Relaxed structures: Y6In2CO

One point defect at a time was put into Y6In2CO: In vacancy; C interstitial; In interstitial. The perfect cell has 30 atoms. Its lattice was held, and the atoms relaxed.

Y6In2CO (Fm-3m), relaxed in r2SCAN+rVV10:
{"group": "Fm-3m", "cell": {"a": 9.65}, "sites": [["C", "4a", 0, 0, 0], ["In", "8c", 0.25, 0.25, 0.25], ["O", "4b", 0, 0, 0.5], ["Y", "24e", 0, 0, 0.2488]]}

A neutral In vacancy in Y6In2CO (Fm-3m), 30-atom cell, relaxed in r2SCAN:
{"group": "I-4m2", "cell": {"a": 6.846, "c": 29.047}, "sites": [["C", "2a", 0, 0, 0], ["C", "4e", 0, 0, 0.3328], ["In", "2d", 0, 0.5, 0.75], ["In", "4f", 0, 0.5, 0.0836], ["In", "4f", 0, 0.5, 0.5837], ["O", "2b", 0, 0, 0.5], ["O", "4e", 0, 0, 0.1672], ["Y", "4e", 0, 0, 0.0826], ["Y", "4e", 0, 0, 0.2506], ["Y", "4e", 0, 0, 0.4166], ["Y", "8g", 0.2485, 0.2485, 0], ["Y", "16j", 0.2463, 0.2507, 0.6656]]}

A neutral In vacancy in Y6In2CO (Fm-3m), 30-atom cell, relaxed in PBEsol:
{"group": "I-4m2", "cell": {"a": 6.773, "c": 28.737}, "sites": [["C", "2a", 0, 0, 0], ["C", "4e", 0, 0, 0.3326], ["In", "2d", 0, 0.5, 0.75], ["In", "4f", 0, 0.5, 0.0836], ["In", "4f", 0, 0.5, 0.5836], ["O", "2b", 0, 0, 0.5], ["O", "4e", 0, 0, 0.1672], ["Y", "4e", 0, 0, 0.0827], ["Y", "4e", 0, 0, 0.2505], ["Y", "4e", 0, 0, 0.4166], ["Y", "8g", 0.2488, 0.2488, 0], ["Y", "16j", 0.2461, 0.2514, 0.6655]]}

A neutral In vacancy in Y6In2CO (Fm-3m), 30-atom cell, relaxed in r2SCAN+rVV10:
{"group": "I-4m2", "cell": {"a": 6.823, "c": 28.949}, "sites": [["C", "2d", 0, 0.5, 0.75], ["C", "4f", 0, 0.5, 0.0828], ["In", "2b", 0, 0, 0.5], ["In", "4e", 0, 0, 0.1664], ["In", "4e", 0, 0, 0.3337], ["O", "2c", 0, 0.5, 0.25], ["O", "4f", 0, 0.5, 0.5829], ["Y", "4f", 0, 0.5, 0.0006], ["Y", "4f", 0, 0.5, 0.1667], ["Y", "4f", 0, 0.5, 0.6673], ["Y", "8h", 0.2487, 0.2513, 0.75], ["Y", "16j", 0.2466, 0.2492, 0.4156]]}

A neutral C interstitial in Y6In2CO (Fm-3m), 30-atom cell, relaxed in r2SCAN:
{"group": "C2/m", "cell": {"a": 9.682, "b": 9.682, "c": 15.309, "beta": 108.43}, "sites": [["C", "2b", 0, 0.5, 0], ["C", "2d", 0, 0.5, 0.5], ["C", "4i", 0.1626, 0, 0.3307], ["In", "4h", 0, 0.2411, 0.5], ["In", "8j", 0.1677, 0.2498, 0.8346], ["O", "2a", 0, 0, 0], ["O", "4i", 0.1669, 0.5, 0.3326], ["Y", "4g", 0, 0.2515, 0], ["Y", "4i", 0.0812, 0.5, 0.1652], ["Y", "4i", 0.0821, 0, 0.6662], ["Y", "4i", 0.0822, 0.5, 0.6628], ["Y", "4i", 0.084, 0, 0.1667], ["Y", "4i", 0.2438, 0.5, 0.5007], ["Y", "4i", 0.2488, 0.5, 0.0009], ["Y", "8j", 0.1647, 0.2479, 0.3304]]}

A neutral C interstitial in Y6In2CO (Fm-3m), 30-atom cell, relaxed in PBEsol:
{"group": "C2/m", "cell": {"a": 9.579, "b": 9.579, "c": 15.146, "beta": 108.43}, "sites": [["C", "2b", 0, 0.5, 0], ["C", "2d", 0, 0.5, 0.5], ["C", "4i", 0.1626, 0, 0.3308], ["In", "4h", 0, 0.2432, 0.5], ["In", "8j", 0.1677, 0.2497, 0.8346], ["O", "2a", 0, 0, 0], ["O", "4i", 0.1671, 0.5, 0.3326], ["Y", "4g", 0, 0.2512, 0], ["Y", "4i", 0.0813, 0.5, 0.1653], ["Y", "4i", 0.0825, 0.5, 0.6638], ["Y", "4i", 0.0828, 0, 0.6667], ["Y", "4i", 0.0835, 0, 0.1664], ["Y", "4i", 0.2449, 0.5, 0.5005], ["Y", "4i", 0.2491, 0.5, 0.0007], ["Y", "8j", 0.1646, 0.2482, 0.3303]]}

A neutral C interstitial in Y6In2CO (Fm-3m), 30-atom cell, relaxed in r2SCAN+rVV10:
{"group": "C2/m", "cell": {"a": 9.65, "b": 9.65, "c": 15.257, "beta": 108.43}, "sites": [["C", "2b", 0, 0.5, 0], ["C", "2d", 0, 0.5, 0.5], ["C", "4i", 0.1625, 0, 0.3307], ["In", "4h", 0, 0.2414, 0.5], ["In", "8j", 0.1677, 0.2498, 0.8346], ["O", "2a", 0, 0, 0], ["O", "4i", 0.1669, 0.5, 0.3326], ["Y", "4g", 0, 0.2513, 0], ["Y", "4i", 0.0813, 0.5, 0.1654], ["Y", "4i", 0.0823, 0.5, 0.6632], ["Y", "4i", 0.0824, 0, 0.6663], ["Y", "4i", 0.0838, 0, 0.1666], ["Y", "4i", 0.2442, 0.5, 0.5006], ["Y", "4i", 0.249, 0.5, 0.0009], ["Y", "8j", 0.1647, 0.2481, 0.3304]]}

A neutral In interstitial in Y6In2CO (Fm-3m), 30-atom cell, relaxed in r2SCAN:
{"group": "I-4m2", "cell": {"a": 6.846, "c": 29.047}, "sites": [["C", "2a", 0, 0, 0], ["C", "4e", 0, 0, 0.3369], ["In", "2c", 0, 0.5, 0.25], ["In", "4f", 0, 0.5, 0.0787], ["In", "4f", 0, 0.5, 0.5798], ["In", "4f", 0, 0.5, 0.7067], ["O", "2b", 0, 0, 0.5], ["O", "4e", 0, 0, 0.1623], ["Y", "4e", 0, 0, 0.081], ["Y", "4e", 0, 0, 0.2513], ["Y", "4e", 0, 0, 0.4182], ["Y", "8g", 0.2483, 0.2483, 0], ["Y", "16j", 0.2358, 0.2629, 0.3388]]}

A neutral In interstitial in Y6In2CO (Fm-3m), 30-atom cell, relaxed in PBEsol:
{"group": "I-4m2", "cell": {"a": 6.773, "c": 28.737}, "sites": [["C", "2a", 0, 0, 0], ["C", "4e", 0, 0, 0.3362], ["In", "2c", 0, 0.5, 0.25], ["In", "4f", 0, 0.5, 0.0786], ["In", "4f", 0, 0.5, 0.5803], ["In", "4f", 0, 0.5, 0.7065], ["O", "2b", 0, 0, 0.5], ["O", "4e", 0, 0, 0.1631], ["Y", "4e", 0, 0, 0.0812], ["Y", "4e", 0, 0, 0.2508], ["Y", "4e", 0, 0, 0.4182], ["Y", "8g", 0.2486, 0.2486, 0], ["Y", "16j", 0.2348, 0.2645, 0.3389]]}

A neutral In interstitial in Y6In2CO (Fm-3m), 30-atom cell, relaxed in r2SCAN+rVV10:
{"group": "I-4m2", "cell": {"a": 6.823, "c": 28.949}, "sites": [["C", "2a", 0, 0, 0], ["C", "4e", 0, 0, 0.3367], ["In", "2c", 0, 0.5, 0.25], ["In", "4f", 0, 0.5, 0.0786], ["In", "4f", 0, 0.5, 0.58], ["In", "4f", 0, 0.5, 0.7066], ["O", "2b", 0, 0, 0.5], ["O", "4e", 0, 0, 0.1625], ["Y", "4e", 0, 0, 0.0811], ["Y", "4e", 0, 0, 0.2511], ["Y", "4e", 0, 0, 0.4182], ["Y", "8g", 0.2485, 0.2485, 0], ["Y", "16j", 0.2357, 0.2634, 0.3388]]}
